Relaxed structures: HfTiSnS6

In HfTiSnS6, every Ti atom was replaced by V, Zr or Nb. Each began in the structure of HfTiSnS6, and the atoms and the lattice relaxed within its symmetry.

HfTiSnS6 (R3), relaxed in vdW-DF3-opt1 (Quantum ESPRESSO):
{"group": "R3", "cell": {"a": 6.183, "c": 17.334}, "sites": [["Hf", "3a", 0, 0, 0.667], ["S", "9b", 0.0177, 0.3461, 0.7506], ["S", "9b", 0.0179, 0.6721, 0.5828], ["Sn", "3a", 0, 0, 0.3335], ["Ti", "3a", 0, 0, 0.9995]]}

HfTiSnS6 (R3), relaxed in vdW-DF2 (SIESTA):
{"group": "R3", "cell": {"a": 6.452, "c": 18.126}, "sites": [["Hf", "3a", 0, 0, 0.6611], ["S", "9b", 0.0153, 0.3395, 0.7476], ["S", "9b", 0.0257, 0.679, 0.5856], ["Sn", "3a", 0, 0, 0.3266], ["Ti", "3a", 0, 0, 0.013]]}

HfVSnS6 (R3), relaxed in rVV10 (our DFT code):
{"group": "R3", "cell": {"a": 6.308, "c": 17.051}, "sites": [["Hf", "3a", 0, 0, 0.6746], ["S", "9b", 0.0265, 0.6787, 0.5833], ["S", "9b", 0.0334, 0.3579, 0.7503], ["Sn", "3a", 0, 0, 0.3394], ["V", "3a", 0, 0, 0.9851]]}

HfVSnS6 (R3), relaxed in vdW-DF3-opt1 (Quantum ESPRESSO):
{"group": "R3", "cell": {"a": 6.194, "c": 16.794}, "sites": [["Hf", "3a", 0, 0, 0.6731], ["S", "9b", 0.026, 0.6774, 0.5823], ["S", "9b", 0.0342, 0.3587, 0.7512], ["Sn", "3a", 0, 0, 0.3384], ["V", "3a", 0, 0, 0.9876]]}

HfVSnS6 (R3), relaxed in HSE06+D3(BJ) (our DFT code):
{"group": "R3", "cell": {"a": 6.112, "c": 16.617}, "sites": [["Hf", "3a", 0, 0, 0.3275], ["S", "9b", 0.0028, 0.3068, 0.9154], ["S", "9b", 0.0058, 0.6892, 0.0844], ["Sn", "3a", 0, 0, 0.6624], ["V", "3a", 0, 0, 0.0107]]}

HfVSnS6 (R3), relaxed in vdW-DF2 (SIESTA):
{"group": "R3", "cell": {"a": 6.495, "c": 17.719}, "sites": [["Hf", "3a", 0, 0, 0.6777], ["S", "9b", 0.0361, 0.6904, 0.5852], ["S", "9b", 0.0389, 0.3543, 0.7483], ["Sn", "3a", 0, 0, 0.3403], ["V", "3a", 0, 0, 0.9816]]}

HfZrSnS6 (R3), relaxed in vdW-DF3-opt1 (Quantum ESPRESSO):
{"group": "R3", "cell": {"a": 6.321, "c": 17.531}, "sites": [["Hf", "3a", 0, 0, 0.6664], ["S", "9b", 0.0024, 0.3295, 0.7507], ["S", "9b", 0.0025, 0.6637, 0.2493], ["Sn", "3a", 0, 0, 0.3333], ["Zr", "3a", 0, 0, 0.0003]]}

HfZrSnS6 (R3), relaxed in HSE06+D3(BJ) (our DFT code):
{"group": "R3", "cell": {"a": 6.273, "c": 17.166}, "sites": [["Hf", "3a", 0, 0, 0.3338], ["S", "9b", 0.0003, 0.668, 0.418], ["S", "9b", 0.0011, 0.3313, 0.2487], ["Sn", "3a", 0, 0, 0.6666], ["Zr", "3a", 0, 0, 0.9996]]}

HfZrSnS6 (R3), relaxed in vdW-DF2 (SIESTA):
{"group": "R3", "cell": {"a": 6.581, "c": 18.152}, "sites": [["Hf", "3a", 0, 0, 0.666], ["S", "9b", 0.0031, 0.6584, 0.2515], ["S", "9b", 0.0046, 0.3451, 0.4151], ["Sn", "3a", 0, 0, 0.333], ["Zr", "3a", 0, 0, 0.0011]]}

HfNbSnS6 (R3), relaxed in vdW-DF3-opt1 (Quantum ESPRESSO):
{"group": "R3", "cell": {"a": 6.302, "c": 17.083}, "sites": [["Hf", "3a", 0, 0, 0.329], ["Nb", "3a", 0, 0, 0.01], ["S", "9b", 0.0034, 0.6559, 0.7512], ["S", "9b", 0.0132, 0.3598, 0.5821], ["Sn", "3a", 0, 0, 0.6611]]}

HfNbSnS6 (R3), relaxed in HSE06+D3(BJ) (our DFT code):
{"group": "R3", "cell": {"a": 6.228, "c": 16.775}, "sites": [["Hf", "3a", 0, 0, 0.6693], ["Nb", "3a", 0, 0, 0.994], ["S", "9b", 0.0118, 0.6725, 0.5816], ["S", "9b", 0.0189, 0.3456, 0.7518], ["Sn", "3a", 0, 0, 0.3365]]}

HfNbSnS6 (R3), relaxed in vdW-DF2 (SIESTA):
{"group": "R3", "cell": {"a": 6.599, "c": 17.967}, "sites": [["Hf", "3a", 0, 0, 0.324], ["Nb", "3a", 0, 0, 0.018], ["S", "9b", 0.0012, 0.6427, 0.7487], ["S", "9b", 0.0134, 0.3713, 0.5851], ["Sn", "3a", 0, 0, 0.6566]]}

HfZrSnS6 (R3), held on the lattice of HfTiSnS6, relaxed in r2SCAN+D3(BJ) (our DFT code) (doubtful: two programs disagree under rVV10):
{"group": "R3", "cell": {"a": 6.2, "c": 17.599}, "sites": [["Hf", "3a", 0, 0, 0.6663], ["S", "9b", 0.0003, 0.6694, 0.5824], ["S", "9b", 0.0038, 0.3369, 0.4176], ["Sn", "3a", 0, 0, 0.3333], ["Zr", "3a", 0, 0, 0.0003]]}

HfZrSnS6 (R3), held on the lattice of HfTiSnS6, relaxed in rVV10 (our DFT code) (doubtful: two programs disagree under rVV10):
{"group": "R3", "cell": {"a": 6.293, "c": 17.493}, "sites": [["Hf", "3a", 0, 0, 0.3337], ["S", "9b", 0.0054, 0.67, 0.0859], ["S", "9b", 0.0063, 0.3368, 0.9141], ["Sn", "3a", 0, 0, 0.6666], ["Zr", "3a", 0, 0, 0.9997]]}

HfZrSnS6 (R3), held on the lattice of HfTiSnS6, relaxed in vdW-DF3-opt1 (Quantum ESPRESSO):
{"group": "R3", "cell": {"a": 6.183, "c": 17.323}, "sites": [["Hf", "3a", 0, 0, 0.6663], ["S", "9b", 0.0022, 0.6628, 0.2465], ["S", "9b", 0.0032, 0.3295, 0.7535], ["Sn", "3a", 0, 0, 0.3334], ["Zr", "3a", 0, 0, 0.0004]]}

HfZrSnS6 (R3), held on the lattice of HfTiSnS6, relaxed in HSE06+D3(BJ) (our DFT code):
{"group": "R3", "cell": {"a": 6.13, "c": 17.021}, "sites": [["Hf", "3a", 0, 0, 0.3337], ["S", "9b", 0.0001, 0.3304, 0.2461], ["S", "9b", 0.0017, 0.6672, 0.0873], ["Sn", "3a", 0, 0, 0.6665], ["Zr", "3a", 0, 0, 0.9997]]}

HfZrSnS6 (R3), held on the lattice of HfTiSnS6, relaxed in vdW-DF2 (SIESTA):
{"group": "R3", "cell": {"a": 6.453, "c": 18.12}, "sites": [["Hf", "3a", 0, 0, 0.3339], ["S", "9b", 0.011, 0.6747, 0.0834], ["S", "9b", 0.0115, 0.3377, 0.9166], ["Sn", "3a", 0, 0, 0.6669], ["Zr", "3a", 0, 0, 0.9992]]}
